Orthorhombic PSF3 from first principles

The starting structure is a calculated one from the Alexandria database (agm003727120).

Method
Structure relaxed by HSE06+D3 in the program VASP. Also run on that structure: GLLB-SC (GPAW). Relaxed separately: r2SCAN+D3(BJ) (VASP) and the machine-learned potential SevenNet-0+D3(BJ).

Computing times, on virtual CPUs of a shared AMD EPYC server
Method | k-points | One run
HSE06+D3 (VASP) | 3×3×4 | not given
r2SCAN+D3(BJ) (VASP) | 4×5×6 | not given
GLLB-SC (GPAW) | 4×5×6 | 4.4 min on 2 CPUs
HLE17 (VASP) | 4×5×6 | not given
DD-r2SCANH (VASP) | 2×3×3 | not given
HSE06+BSE (VASP) | 4×5×6 | not given
SevenNet-0+D3(BJ) | n/a | under 1 s on 1 CPU
One run is the wall time to compute the 10-atom cell from scratch, at fixed geometry with those k-points, plus any analysis of its bands, orbitals and charges, which differs between methods. One run of DD-r2SCANH (VASP) leaves out the run for its permittivity. Semilocal runs correct the energies, forces and stresses of HSE06+D3 (VASP) for a coarse k-mesh, and a single run's time leaves them out. The time of a method with +BSE in its name includes its semilocal bands and screening, but not the run whose gap it borrows.

The formation energy's elemental references include orthorhombic P and the S8 molecule. HSE06+D3 (VASP): In tests on layered crystals, this functional mostly had a layer's own lattice within 1%, but put the layers 2 to 3% too far apart. The HSE06+D3 k-mesh is coarse, which can put its gap about 0.05 eV off.

Structure
The crystal is orthorhombic (Pmn21). Its primitive cell in POSCAR format:
PSF3
1.0
6.8252 0 0
0 5.9907 0
0 0 4.8551
F P S
6 2 2
Direct
0 0.7144 0.3046
0.5 0.2856 0.8046
0.1721 0.6432 0.8957
0.3279 0.3568 0.3957
0.8279 0.6432 0.8957
0.6721 0.3568 0.3957
0 0.7857 0.0003
0.5 0.2143 0.5003
0 0.0888 0.9184
0.5 0.9112 0.4184

P has 3 F at 1.54 and 1 S at 1.86 Å.

Properties
Property | HSE06+D3 | r2SCAN+D3(BJ) | SevenNet-0+D3(BJ) | GLLB-SC
Band gap (eV) | 6.04 | 5.20 | n/a | 8.15
Formation energy (eV/atom) | n/a | −2.121 | −1.943 | n/a
Volume per atom (Å³) | 19.85 | 17.65 | 17.62 | n/a
Bulk modulus (GPa) | n/a | n/a | 8 | n/a
Harmonic-mean electron mass (m_e) | 0.588 | 0.625 | n/a | 0.790
Harmonic-mean hole mass (m_e) | 2.21 | 1.93 | n/a | 2.64

In HSE06+D3 the gap is indirect. Excitons were added by the Bethe-Salpeter equation (HSE06+BSE, in VASP), on PBEsol bands moved rigidly to the gap of HSE06+D3. In tests, such excitons' binding energies lay up to 35% above those of published calculations. The ions are held still. In a polar crystal their screening weakens the real binding, at times severalfold if it is well under 1 eV. The equation's k-mesh and limited bands can put its refractive index 5% off, or 10% near the absorption edge. HSE06's gap is often 1 to 3 eV too narrow in a wide-gap crystal, and about 1 eV in a thin film, which puts the excitons too low by as much, and an index up to 15% too high. In HSE06+BSE, the lowest direct exciton's binding energy is 2.55 eV, the lowest bright exciton's energy is 3.75 eV and the mean refractive index at 589 nm is 1.59. The binding energy counts from the smallest direct gap, and that exciton is dark or weak.

Stability
At 0 K, SevenNet-0+D3(BJ) finds no imaginary vibration in a supercell of 80 atoms.